Triclinic Cu2HPS4 from first principles

This crystal was derived from Ag2HPS4 (P1) by replacing Ag by Cu.

Method
Structure relaxed by r2SCAN in the program VASP. Also run on that structure: the hybrid HSE06 (Quantum ESPRESSO). Relaxed separately: PBEsol (GPAW).

Computing times, on virtual CPUs of a shared Intel Xeon server
Method | k-points | One run
r2SCAN (VASP) | 5×5×5 | not given
PBEsol (GPAW) | 5×5×5 | 2.5 min on 2 CPUs
r2SCAN+D3(BJ) (GPAW) | 5×5×5 | 2.3 min on 4 CPUs
OFR2 (VASP) | 5×5×5 | not given
HSE06 (Quantum ESPRESSO) | 3×3×3 | not given
HSE12s (VASP) | 3×3×3 | not given
One run is the wall time to compute the 8-atom cell from scratch, at fixed geometry with those k-points, plus any analysis of its bands, orbitals and charges, which differs between methods.

The HSE06 k-mesh misses a band edge, which was reached by a step of 0.32 eV along the r2SCAN bands. The formation energy's elemental references include orthorhombic P and the S8 molecule.

Properties
Property | Method and value
Band gap (eV) | r2SCAN gives 1.58, HSE06 gives 2.50, PBEsol gives 1.27
Formation energy (eV/atom) | r2SCAN gives −0.314, PBEsol gives −0.274
Volume per atom (Å³) | r2SCAN gives 16.79, PBEsol gives 16.27
Bulk modulus (GPa) | r2SCAN gives 50, PBEsol gives 51
Harmonic-mean electron mass (m_e) | PBEsol gives 0.485

In r2SCAN the gap is nearly direct; the valence edge is mainly Cu d and S p; the conduction edge is mainly S p and P s.

Stability
At 0 K, PBEsol finds no imaginary vibration at the zone centre.

Structure
data_Cu2HPS4
_symmetry_space_group_name_H-M 'P1'
_symmetry_Int_Tables_number 1
_cell_length_a 5.05
_cell_length_b 5.137
_cell_length_c 6.26
_cell_angle_alpha 113.46
_cell_angle_beta 113.02
_cell_angle_gamma 90.81
loop_
_atom_site_label
_atom_site_fract_x
_atom_site_fract_y
_atom_site_fract_z
H1 0.521 0.4784 0.8064
P1 0.7244 0.2283 0.4462
S1 0.078 0.1563 0.7058
S2 0.3773 0.8892 0.2183
S3 0.6105 0.615 0.6925
S4 0.8192 0.371 0.2193
Cu1 0.9809 0.0134 0.9748
Cu2 0.2096 0.7559 0.4607